MnVSb2O8 (Cmmm)

The starting structure is a calculated one from the Alexandria database (agm004904067).

Method
r2SCAN: meta-GGA DFT (our DFT code), gave the structure
PBEsol: plane-wave DFT (our DFT code), relaxed for itself
SevenNet-l3i5: machine-learned potential, relaxed for itself

Computing times, on virtual CPUs of a shared AMD EPYC server
Method | k-points | One run
r2SCAN (our DFT code) | 6×6×5 | 75 s on 1 CPU
r2SCAN (VASP) | 6×6×5 | not given
PBEsol (our DFT code) | 6×6×5 | 53 s on 1 CPU
r2SCAN+rVV10 (our DFT code) | 6×6×5 | 46 s on 1 CPU
HSE06 (our DFT code) | 6×6×5 | 64 s on 8 CPUs
SevenNet-l3i5 | n/a | under 1 s on 1 CPU
PBEsol+DMFT (w2dynamics) | 8×8×6 | not given
One run is the wall time to compute the 12-atom cell from scratch, at fixed geometry with those k-points, plus any analysis of its bands, orbitals and charges, which differs between methods. DMFT's k-points and times are for primitive cells, which can have fewer atoms, and one run covers its bands and all the iterations of its loop.

r2SCAN often misses the gap of magnetic compounds like this one. The formation energy's elemental references include antiferromagnetic fcc Mn. The density of states is a broadened average over interpolated bands, and can be 20% or more from the value at the Fermi level itself. Bulk MnVSb2O8 was computed with parallel spins. At its relaxed geometry under PBEsol, the lower of two antiparallel starts ends within 15 meV per magnetic atom, so the true order is left open.

Structure
Orthorhombic, Cmmm (No. 65), with a = 6.441 Å, b = 6.547 Å, c = 6.274 Å
O 4i (0, 0.306, 0), 4j (0, 0.301, 1/2), 8o (0.198, 0, 0.260)
V 2d (0, 0, 1/2)
Mn 2a (0, 0, 0)
Sb 4l (0, 1/2, 0.251)

Properties
Formation energy (eV/atom): r2SCAN gives −1.902, PBEsol gives −1.675
Spin moment per atom (μB): r2SCAN gives 0.50, PBEsol gives 0.47
Volume per atom (Å³): r2SCAN gives 11.02, PBEsol gives 11.06, SevenNet-l3i5 gives 11.68
Bulk modulus (GPa): PBEsol gives 191, SevenNet-l3i5 gives 165
Density of states within 0.4 eV of E_F (states/eV per atom): r2SCAN gives 0.24, PBEsol gives 0.38

It has no band gap in r2SCAN, and the states at the Fermi level are mainly V d, O p and Mn d. Local-orbital LDA in the program CP2K has no result, as it didn't converge within the allowed steps. Dynamical mean-field theory (PBEsol+DMFT in w2dynamics; U = 6.8 eV and J = 0.76 eV on Mn d; U = 5.8 eV and J = 0.64 eV on V d; a static U of 8 eV on O p and 2 eV on Sb p) describes the paramagnet at 600 K. Such results depend on U and J, and a gap is typically 0.6 eV off. The paramagnet is an insulator, whose states are 67% V and Mn d just below the gap and 82% just above. It has a gap of about 0.7 eV and unscreened d moments of up to 3.9 μB.

Stability
At 0 K, PBEsol finds no imaginary vibration at the zone centre.